Crystal record: SbNbP2Br2 (P-6m2)

The starting structure is that of MoSe2 (P6_3/mmc), with Se replaced by equal parts of P and Br and Mo replaced by equal parts of Sb and Nb in one ordered arrangement.

PBE+D3(BJ): plane-wave DFT (VASP), gave the structure

Computing times, on virtual CPUs of a shared server
Method | k-points | One run
PBE+D3(BJ) (VASP) | 12×12×3 | 76 s on 1 CPU
r2SCAN+rVV10 (VASP) | 12×12×3 | 4 min on 2 CPUs
One run is the wall time to compute the 6-atom cell from scratch, at fixed geometry with those k-points, plus any analysis of its bands, orbitals and charges, which differs between methods.

A machine-learned potential finds that this structure, once disturbed, distorts and gains at least 250 meV per atom. The density of states is a broadened average over interpolated bands, and can be 20% or more from the value at the Fermi level itself. The formation energy's elemental references include the Br2 molecule and orthorhombic P.

The crystal is hexagonal (P-6m2). Its primitive cell in extended XYZ format, in Å:
6
Lattice="3.3072 0 0 -1.6536 2.8641 0 0 0 13.4576" pbc="T T T"
P 1.654 0.955 1.938
P 1.654 0.955 11.52
Br 0 1.909 8.59
Br 0 1.909 4.868
Nb 1.654 0.955 6.729
Sb 0 1.909 0

Property | PBE+D3(BJ)
Formation energy (eV/atom) | 0.019
Volume per atom (Å³) | 21.25
Density of states at E_F (states/eV per atom) | 0.57

It has no band gap in PBE+D3(BJ), and the states at the Fermi level are mainly Nb d and P p. Local-orbital LDA in the program SIESTA disagrees on the formation energy, giving −0.189 eV/atom.